Relaxed structures: GeSi5N8

In GeSi5N8, one N atom in 16 (next to 4 Si) was replaced by C, O or S. All runs used one cell of 28 atoms, in which the atoms and the lattice relaxed.

C substituting for N (next to 4 Si) in GeSi5N8 (R-3m), 1 in 16, spin-polarized, relaxed in PBEsol (VASP):
28
Lattice="-5.5291 0 0 2.7645 -4.7883 0 2.7645 -1.5961 9.1658" pbc="T T T"
C 0 -3.192 1.102
N -2.765 -3.127 1.063
N -4.09 -0.831 1.063
N -1.439 -0.831 1.063
Si 2.765 -4.788 1.712
Ge -2.765 -1.596 2.299
Si 0 -3.192 2.947
N 0 -4.869 3.548
N 2.765 -4.788 3.528
N -1.452 -2.354 3.548
N 1.452 -2.354 3.548
Si -2.765 -3.186 4.59
Si -4.141 -0.801 4.59
Si -1.388 -0.801 4.59
N -1.441 -4.024 5.647
N 1.441 -4.024 5.647
N 0 -1.528 5.647
N -2.765 -1.596 5.65
Si 0 -3.192 6.272
Ge 2.765 -4.788 6.862
Si -2.765 -1.596 7.44
N 1.434 -5.556 8.073
N 4.095 -5.556 8.073
N 2.765 -3.252 8.073
N 0 -3.192 8.099
Si -1.382 -3.99 9.131
Si 1.382 -3.99 9.131
Si 0 -1.596 9.131

O substituting for N (next to 4 Si) in GeSi5N8 (R-3m), 1 in 16, relaxed in PBEsol (VASP):
28
Lattice="-5.5449 0 0 2.7724 -4.802 0 2.7724 -1.6007 9.1071" pbc="T T T"
N -2.772 -3.134 1.038
N -4.101 -0.834 1.038
N -1.444 -0.834 1.038
O 0 -3.201 1.104
Si 2.772 -4.802 1.669
Ge -2.772 -1.601 2.275
Si 0 -3.201 2.996
N 0 -4.871 3.507
N 2.772 -4.802 3.494
N -1.446 -2.367 3.507
N 1.446 -2.367 3.507
Si 1.388 -5.601 4.557
Si 4.157 -5.601 4.557
Si 2.772 -3.203 4.557
N -1.446 -4.036 5.608
N 1.446 -4.036 5.608
N -2.772 -1.601 5.622
N 0 -1.532 5.608
Si 0 -3.201 6.18
Ge 2.772 -4.802 6.819
Si -2.772 -1.601 7.443
N 0 -3.201 8.019
N 1.453 -5.564 8.077
N 4.092 -5.564 8.077
N 2.772 -3.278 8.077
Si -1.348 -3.98 9.059
Si 1.348 -3.98 9.059
Si 0 -1.644 9.059

S substituting for N (next to 4 Si) in GeSi5N8 (R-3m), 1 in 16, relaxed in PBEsol (VASP):
28
Lattice="-5.6152 0 0 2.8076 -4.8629 0 2.8076 -1.621 9.2425" pbc="T T T"
N -2.808 -3.16 1.008
N -4.14 -0.852 1.008
N -1.475 -0.852 1.008
S 0 -3.242 1.267
Si 2.808 -4.863 1.663
Ge -2.808 -1.621 2.275
N 2.808 -4.863 3.523
Si 0 -3.242 3.475
N 0 -4.985 3.613
N -1.509 -2.371 3.613
N 1.509 -2.371 3.613
Si -2.808 -3.231 4.637
Si -4.202 -0.816 4.637
Si -1.413 -0.816 4.637
N -1.475 -4.093 5.678
N 1.475 -4.093 5.678
N -2.808 -1.621 5.733
N 0 -1.539 5.678
Si 0 -3.242 6.203
Ge 2.808 -4.863 6.911
Si -2.808 -1.621 7.513
N 1.464 -5.639 8.143
N 4.152 -5.639 8.143
N 2.808 -3.311 8.143
N 0 -3.242 8.079
Si -1.338 -4.014 9.127
Si 1.338 -4.014 9.127
Si 0 -1.697 9.127
